Relaxed structures: PtGeTe

Films of PtGeTe were cut with (010) or (100) faces. Each has the bulk's composition, and bare surfaces. Indices refer to the conventional cell of the ordered crystal (Pca21). The in-plane lattice was held at the bulk's, and all atoms relaxed.

PtGeTe (Pca21), relaxed in rev-vdW-DF2 (CP2K):
{"group": "Pca2_1", "cell": {"a": 6.37, "b": 6.423, "c": 6.355}, "sites": [["Ge", "4a", 0.1269, 0.116, 0.3672], ["Pt", "4a", 0.0162, 0.228, 0.0006], ["Te", "4a", 0.1201, 0.6363, 0.1136]]}

The (010) surface of PtGeTe (Pca21), 12.6 Å film, relaxed in rev-vdW-DF2 (CP2K):
24
Lattice="6.3557 0 0 0 6.3696 0 0 0 23.8581" pbc="T T F"
Te 2.305 3.955 6.295
Te 5.483 5.6 6.295
Pt 3.124 0.035 7.363
Pt 6.301 3.15 7.363
Ge 0.769 0.808 7.883
Ge 3.947 2.376 7.883
Ge 0.967 4.026 9.478
Ge 4.145 5.528 9.478
Pt 3.249 3.27 10.163
Pt 0.071 6.284 10.163
Te 2.534 0.765 11.029
Te 5.712 2.42 11.029
Te 2.534 3.95 12.829
Te 5.712 5.605 12.829
Pt 3.249 0.085 13.695
Pt 0.071 3.1 13.695
Ge 0.967 0.841 14.38
Ge 4.145 2.343 14.38
Ge 0.769 3.993 15.975
Ge 3.947 5.561 15.975
Pt 3.124 3.22 16.495
Pt 6.301 6.335 16.495
Te 2.305 0.77 17.563
Te 5.483 2.415 17.563

The (100) surface of PtGeTe (Pca21), 12.5 Å film, relaxed in r2SCAN (our DFT code):
24
Lattice="6.3421 0 0 0 6.2787 0 0 0 23.9673" pbc="T T F"
Te 2.39 2.423 6.39
Ge 5.805 1.045 6.882
Pt 4.832 3.125 7.364
Pt 1.544 0.052 7.494
Te 4.031 5.559 7.776
Ge 0.777 3.938 8.005
Ge 0.664 0.827 9.7
Te 3.957 2.39 9.722
Pt 1.416 3.109 10.336
Pt 4.82 6.236 10.493
Te 2.27 5.513 11.128
Ge 5.548 3.92 11.189
Ge 5.548 0.781 12.779
Te 2.27 2.374 12.839
Pt 4.82 3.097 13.474
Pt 1.416 6.248 13.632
Te 3.957 5.529 14.246
Ge 0.664 3.966 14.268
Ge 0.777 0.799 15.963
Te 4.031 2.419 16.191
Pt 1.544 3.191 16.473
Pt 4.832 6.265 16.603
Ge 5.805 4.185 17.085
Te 2.39 5.563 17.577

The (100) surface of PtGeTe (Pca21), 12.5 Å film, relaxed in PBEsol (our DFT code):
24
Lattice="6.2869 0 0 0 6.2397 0 0 0 23.9673" pbc="T T F"
Te 2.387 2.38 6.443
Ge 5.787 1.029 6.901
Pt 4.795 3.105 7.389
Pt 1.565 0.028 7.521
Te 4.017 5.52 7.857
Ge 0.779 3.911 8.034
Ge 0.637 0.843 9.694
Te 3.896 2.381 9.737
Pt 1.393 3.101 10.359
Pt 4.747 6.2 10.492
Te 2.234 5.492 11.143
Ge 5.484 3.913 11.211
Ge 5.484 0.793 12.756
Te 2.234 2.372 12.825
Pt 4.747 3.081 13.475
Pt 1.393 6.22 13.608
Te 3.896 5.501 14.23
Ge 0.637 3.963 14.273
Ge 0.779 0.791 15.933
Te 4.017 2.401 16.111
Pt 1.565 3.148 16.447
Pt 4.795 6.225 16.578
Ge 5.787 4.148 17.066
Te 2.387 5.5 17.524

The (100) surface of PtGeTe (Pca21), 12.5 Å film, relaxed in rev-vdW-DF2 (CP2K):
24
Lattice="6.4233 0 0 0 6.3557 0 0 0 23.9673" pbc="T T F"
Te 2.422 2.455 6.294
Ge 5.877 1.046 6.697
Pt 4.901 3.159 7.282
Pt 1.545 0.054 7.443
Te 4.089 5.644 7.789
Ge 0.767 3.995 7.966
Ge 0.672 0.841 9.66
Te 4.005 2.416 9.68
Pt 1.42 3.145 10.301
Pt 4.901 6.304 10.484
Te 2.312 5.574 11.138
Ge 5.629 3.974 11.187
Ge 5.629 0.796 12.781
Te 2.312 2.397 12.83
Pt 4.901 3.127 13.484
Pt 1.42 6.322 13.666
Ge 0.672 4.019 14.308
Te 4.005 5.593 14.287
Ge 0.767 0.817 16.001
Te 4.089 2.466 16.179
Pt 1.545 3.232 16.524
Pt 4.901 6.337 16.685
Ge 5.877 4.224 17.271
Te 2.422 5.633 17.673
